Relaxed structures: WMoO6

In WMoO6, every Mo atom was replaced by Cr or Te. Each began in the structure of WMoO6, and the atoms and the lattice relaxed within its symmetry.

WMoO6 (P4/nmm), unstable to distortion according to a learned potential, relaxed in r2SCAN (VASP):
{"group": "P4/nmm", "origin": 2, "cell": {"a": 5.294, "c": 8.039}, "sites": [["Mo", "2c", 0.25, 0.25, 0.538], ["O", "2c", 0.25, 0.25, 0.2542], ["O", "2c", 0.25, 0.25, 0.7519], ["O", "4d", 0, 0, 0], ["O", "4e", 0, 0, 0.5], ["W", "2c", 0.25, 0.25, 0.038]]}

WMoO6 (P4/nmm), unstable to distortion according to a learned potential, relaxed in PBEsol (VASP):
{"group": "P4/nmm", "origin": 2, "cell": {"a": 5.303, "c": 7.936}, "sites": [["Mo", "2c", 0.25, 0.25, 0.5354], ["O", "2c", 0.25, 0.25, 0.2559], ["O", "2c", 0.25, 0.25, 0.7537], ["O", "4d", 0, 0, 0], ["O", "4e", 0, 0, 0.5], ["W", "2c", 0.25, 0.25, 0.0353]]}

WMoO6 (P4/nmm), unstable to distortion according to a learned potential, relaxed in LDA (SIESTA):
{"group": "P4/nmm", "origin": 2, "cell": {"a": 5.283, "c": 7.801}, "sites": [["Mo", "2c", 0.25, 0.25, 0.5341], ["O", "2c", 0.25, 0.25, 0.2588], ["O", "2c", 0.25, 0.25, 0.7582], ["O", "4d", 0, 0, 0], ["O", "4e", 0, 0, 0.5], ["W", "2c", 0.25, 0.25, 0.034]]}

WCrO6 (P4/nmm), unstable to distortion according to a learned potential, relaxed in r2SCAN (VASP):
{"group": "P4/nmm", "origin": 2, "cell": {"a": 5.083, "c": 8.684}, "sites": [["Cr", "2c", 0.25, 0.25, 0.5385], ["O", "2c", 0.25, 0.25, 0.2557], ["O", "2c", 0.25, 0.25, 0.7221], ["O", "4d", 0, 0, 0], ["O", "4e", 0, 0, 0.5], ["W", "2c", 0.25, 0.25, 0.0586]]}

WCrO6 (P4/nmm), unstable to distortion according to a learned potential, relaxed in LDA (SIESTA):
{"group": "P4/nmm", "origin": 2, "cell": {"a": 5.062, "c": 8.157}, "sites": [["Cr", "2c", 0.25, 0.25, 0.5371], ["O", "2c", 0.25, 0.25, 0.2682], ["O", "2c", 0.25, 0.25, 0.7323], ["O", "4d", 0, 0, 0], ["O", "4e", 0, 0, 0.5], ["W", "2c", 0.25, 0.25, 0.0579]]}

WCrO6 (P4/nmm), held on the lattice of WMoO6, relaxed in r2SCAN (VASP):
{"group": "P4/nmm", "origin": 2, "cell": {"a": 5.294, "c": 8.04}, "sites": [["Cr", "2c", 0.25, 0.25, 0.5322], ["O", "2c", 0.25, 0.25, 0.256], ["O", "2c", 0.25, 0.25, 0.7323], ["O", "4d", 0, 0, 0], ["O", "4e", 0, 0, 0.5], ["W", "2c", 0.25, 0.25, 0.0424]]}

WCrO6 (P4/nmm), held on the lattice of WMoO6, relaxed in PBEsol (VASP):
{"group": "P4/nmm", "origin": 2, "cell": {"a": 5.303, "c": 7.937}, "sites": [["Cr", "2c", 0.25, 0.25, 0.5312], ["O", "2c", 0.25, 0.25, 0.2576], ["O", "2c", 0.25, 0.25, 0.7333], ["O", "4d", 0, 0, 0], ["O", "4e", 0, 0, 0.5], ["W", "2c", 0.25, 0.25, 0.04]]}
